Relaxed structures: GeN2

Films of GeN2 with (110) faces were cut to different thicknesses. Each has the bulk's composition, and bare surfaces. The in-plane lattice was held at the bulk's, and all atoms relaxed.

GeN2 (Pa-3), relaxed in MS-B86bl (VASP):
{"group": "Pa-3", "cell": {"a": 4.697}, "sites": [["Ge", "4a", 0, 0, 0], ["N", "8c", 0.0901, 0.5901, 0.9099]]}

The (110) surface of GeN2 (Pa-3), 5.0 Å film, relaxed in r2SCAN (our DFT code):
18
Lattice="4.6783 0 0 0 6.6161 0 0 0 17.486" pbc="T T F"
N 4.305 1.606 6.41
Ge 2.439 1.666 7.094
Ge 2.315 4.964 7.069
N 4.268 4.434 7.239
N 0.367 5.463 7.201
N 0.306 1.626 7.459
N 2.729 6.601 8.129
Ge 0 0 8.743
Ge 0 3.308 8.743
N 1.938 3.911 8.71
N 2.74 2.705 8.776
N 1.949 0.015 9.357
N 4.372 4.99 10.027
N 0.41 2.182 10.247
N 4.312 1.153 10.285
Ge 2.364 1.652 10.417
Ge 2.24 4.95 10.392
N 0.374 5.01 11.076

The (110) surface of GeN2 (Pa-3), 5.0 Å film, relaxed in PBEsol (our DFT code):
18
Lattice="4.6843 0 0 0 6.6247 0 0 0 17.486" pbc="T T F"
N 4.302 1.609 6.407
Ge 2.433 1.674 7.092
Ge 2.316 4.965 7.061
N 4.275 4.441 7.228
N 0.362 5.467 7.187
N 0.302 1.628 7.455
N 2.726 6.609 8.135
Ge 0 0 8.743
Ge 0 3.312 8.743
N 1.947 3.912 8.71
N 2.737 2.712 8.776
N 1.958 0.015 9.351
N 4.383 4.997 10.031
N 4.322 1.157 10.299
N 0.409 2.184 10.258
Ge 2.369 1.66 10.425
Ge 2.251 4.95 10.394
N 0.382 5.016 11.079

The (110) surface of GeN2 (Pa-3), 5.0 Å film, relaxed in MS-B86bl (VASP):
18
Lattice="4.6966 0 0 0 6.642 0 0 0 17.486" pbc="T T F"
N 4.316 1.613 6.365
Ge 2.44 1.682 7.084
Ge 2.332 4.969 7.059
N 4.293 4.442 7.232
N 0.374 5.488 7.189
N 0.306 1.633 7.42
N 2.737 6.627 8.119
Ge 0 0 8.743
Ge 0 3.321 8.743
N 1.949 3.933 8.712
N 2.748 2.709 8.774
N 1.96 0.015 9.367
N 4.391 5.009 10.066
N 4.323 1.154 10.297
N 0.404 2.2 10.254
Ge 2.364 1.673 10.427
Ge 2.256 4.96 10.402
N 0.38 5.029 11.121

The (110) surface of GeN2 (Pa-3), 6.6 Å film, relaxed in r2SCAN (our DFT code):
24
Lattice="4.6783 0 0 0 6.6161 0 0 0 19.1422" pbc="T T F"
N 4.362 1.646 6.414
Ge 2.304 4.932 7.008
Ge 2.453 1.728 7.055
N 0.348 5.456 7.112
N 4.297 4.393 7.159
N 0.346 1.639 7.451
N 2.724 6.613 8.093
N 2.757 2.712 8.788
Ge 4.67 3.355 8.796
N 1.936 3.907 8.756
Ge 4.639 6.556 8.753
N 1.91 0.013 9.288
N 4.249 4.949 9.854
Ge 2.331 1.607 10.347
N 4.275 1.055 10.386
N 0.418 2.25 10.354
Ge 2.3 5.022 10.389
N 0.385 4.966 11.05
N 2.685 3.323 11.691
N 1.958 0.569 11.983
N 2.688 6.122 12.031
Ge 4.644 0.031 12.135
Ge 0.114 3.234 12.087
N 2.022 3.316 12.728

The (110) surface of GeN2 (Pa-3), 6.6 Å film, relaxed in PBEsol (our DFT code):
24
Lattice="4.6843 0 0 0 6.6247 0 0 0 19.1422" pbc="T T F"
N 4.359 1.656 6.407
Ge 2.451 1.74 7.048
Ge 2.309 4.931 7.005
N 0.346 5.457 7.097
N 4.304 4.4 7.152
N 0.343 1.643 7.446
N 2.722 6.62 8.098
Ge 4.647 6.572 8.749
N 2.758 2.723 8.784
Ge 4.682 3.352 8.793
N 1.947 3.907 8.754
N 1.922 0.013 9.283
N 4.264 4.956 9.86
Ge 2.34 1.617 10.349
N 4.289 1.061 10.388
N 0.416 2.245 10.358
Ge 2.305 5.021 10.393
N 0.38 4.973 11.044
N 2.685 3.326 11.696
N 1.962 0.568 11.99
N 2.688 6.136 12.045
Ge 4.651 0.038 12.137
Ge 0.109 3.228 12.095
N 2.017 3.313 12.736

The (110) surface of GeN2 (Pa-3), 8.3 Å film, relaxed in r2SCAN (our DFT code):
30
Lattice="4.6783 0 0 0 6.6161 0 0 0 20.7983" pbc="T T F"
N 4.345 1.642 6.422
Ge 2.312 4.947 7.02
Ge 2.458 1.694 7.069
N 0.353 5.461 7.103
N 4.288 4.418 7.164
N 0.339 1.641 7.473
N 2.728 6.611 8.125
N 1.943 3.897 8.725
Ge 4.659 6.578 8.741
N 2.764 2.698 8.761
Ge 0.003 3.333 8.762
N 1.921 0.008 9.331
N 4.261 4.957 9.816
N 4.257 1.065 10.402
Ge 2.339 1.654 10.399
N 0.421 2.243 10.396
Ge 2.339 4.962 10.399
N 0.417 4.967 10.983
N 2.758 3.3 11.468
N 1.915 0.61 12.037
Ge 4.675 6.591 12.036
Ge 0.019 3.346 12.058
N 2.736 6.027 12.074
N 1.951 3.314 12.674
N 4.339 1.667 13.325
N 0.391 5.506 13.635
Ge 2.221 1.614 13.729
N 4.325 4.463 13.695
Ge 2.366 4.977 13.778
N 0.333 1.666 14.377

The (110) surface of GeN2 (Pa-3), 8.3 Å film, relaxed in PBEsol (our DFT code):
30
Lattice="4.6843 0 0 0 6.6247 0 0 0 20.7983" pbc="T T F"
N 4.344 1.657 6.41
Ge 2.313 4.942 7.014
Ge 2.454 1.71 7.06
N 0.348 5.461 7.087
N 4.296 4.42 7.153
N 0.336 1.643 7.459
N 2.724 6.62 8.123
N 1.952 3.899 8.725
Ge 4.664 6.59 8.733
N 2.761 2.709 8.76
Ge 0.006 3.332 8.763
N 1.929 0.009 9.317
N 4.273 4.963 9.82
N 4.268 1.074 10.399
Ge 2.342 1.656 10.399
N 0.417 2.238 10.399
Ge 2.342 4.968 10.399
N 0.411 4.974 10.978
N 2.755 3.304 11.481
N 1.923 0.603 12.038
Ge 4.679 6.605 12.035
Ge 0.02 3.347 12.066
N 2.733 6.038 12.073
N 1.961 3.317 12.675
N 4.348 1.669 13.339
N 0.389 5.517 13.646
Ge 2.231 1.602 13.738
N 4.336 4.476 13.711
Ge 2.371 4.995 13.784
N 0.34 1.655 14.389

The (110) surface of GeN2 (Pa-3), 9.9 Å film, relaxed in r2SCAN (our DFT code):
36
Lattice="4.6783 0 0 0 6.6161 0 0 0 22.4544" pbc="T T F"
N 4.359 1.625 6.411
Ge 2.304 4.944 7.008
Ge 2.456 1.705 7.059
N 0.345 5.464 7.105
N 4.291 4.412 7.166
N 0.349 1.634 7.451
N 2.722 6.613 8.122
N 1.941 3.902 8.726
N 2.76 2.7 8.758
Ge 0 3.343 8.775
Ge 4.646 6.571 8.752
N 1.914 0.009 9.331
N 4.258 4.962 9.833
N 4.257 1.057 10.383
Ge 2.337 1.647 10.38
N 0.419 2.238 10.38
Ge 2.329 4.965 10.385
N 0.416 4.968 11.007
N 2.755 3.302 11.447
Ge 4.676 0.007 12.074
N 1.918 0.597 12.071
Ge 4.669 3.305 12.07
N 2.758 6.032 12.075
N 1.918 3.308 12.622
N 4.254 1.645 13.123
Ge 2.307 1.699 13.703
N 4.28 4.368 13.729
Ge 2.339 4.927 13.679
N 0.421 5.57 13.696
N 0.383 1.657 14.332
N 2.688 0.02 15.003
N 2.685 2.806 15.349
N 1.952 3.858 15.288
Ge 4.644 3.326 15.446
Ge 0.117 6.565 15.396
N 2.02 0.029 16.043

The (110) surface of GeN2 (Pa-3), 9.9 Å film, relaxed in PBEsol (our DFT code):
36
Lattice="4.6843 0 0 0 6.6247 0 0 0 22.4544" pbc="T T F"
N 4.355 1.641 6.399
Ge 2.452 1.724 7.05
Ge 2.308 4.939 7.003
N 0.343 5.464 7.088
N 4.301 4.415 7.153
N 0.344 1.636 7.44
N 2.719 6.623 8.119
N 1.952 3.904 8.725
Ge 4.652 6.586 8.742
N 2.758 2.711 8.757
Ge 0.004 3.34 8.773
N 1.923 0.01 9.315
N 4.271 4.968 9.833
N 4.269 1.066 10.382
Ge 2.342 1.649 10.381
N 0.416 2.233 10.382
Ge 2.334 4.973 10.383
N 0.413 4.975 10.996
N 2.755 3.306 11.458
Ge 0 0.007 12.074
N 1.927 0.59 12.072
Ge 4.677 3.308 12.072
N 2.758 6.047 12.072
N 1.929 3.312 12.621
N 4.265 1.646 13.139
Ge 2.31 1.695 13.713
N 4.295 4.377 13.729
Ge 2.346 4.941 13.681
N 0.416 5.569 13.697
N 0.377 1.658 14.335
N 2.686 0.02 15.015
N 1.959 3.866 15.301
N 2.685 2.817 15.367
Ge 0.11 6.557 15.405
Ge 4.65 3.342 15.451
N 2.013 0.015 16.055

The (110) surface of GeN2 (Pa-3), 9.9 Å film, relaxed in MS-B86bl (VASP):
36
Lattice="4.6966 0 0 0 6.642 0 0 0 22.4544" pbc="T T F"
N 4.368 1.628 6.335
Ge 2.45 1.747 7.046
Ge 2.313 4.944 6.969
N 4.327 4.401 7.121
N 0.347 5.483 7.062
N 0.346 1.629 7.372
N 2.73 0.005 8.093
N 1.952 3.929 8.727
Ge 4.657 6.587 8.727
N 2.768 2.71 8.756
Ge 4.696 3.372 8.775
N 1.921 0.012 9.317
N 4.272 4.985 9.825
N 4.274 1.057 10.373
Ge 2.354 1.639 10.372
N 0.426 2.248 10.37
Ge 2.341 4.989 10.389
N 0.423 4.993 11.009
N 2.772 3.31 11.446
Ge 0.006 0.021 12.082
N 1.926 0.604 12.081
Ge 4.689 3.314 12.065
N 2.774 6.054 12.085
N 1.924 3.318 12.629
N 4.269 1.648 13.137
Ge 2.308 1.715 13.727
N 4.3 4.373 13.727
Ge 2.347 4.931 13.679
N 0.42 5.593 13.699
N 0.382 1.655 14.361
N 2.694 0.032 15.082
N 1.979 3.901 15.333
N 2.695 2.82 15.392
Ge 0.102 6.556 15.408
Ge 4.661 3.359 15.485
N 2.02 0.032 16.119
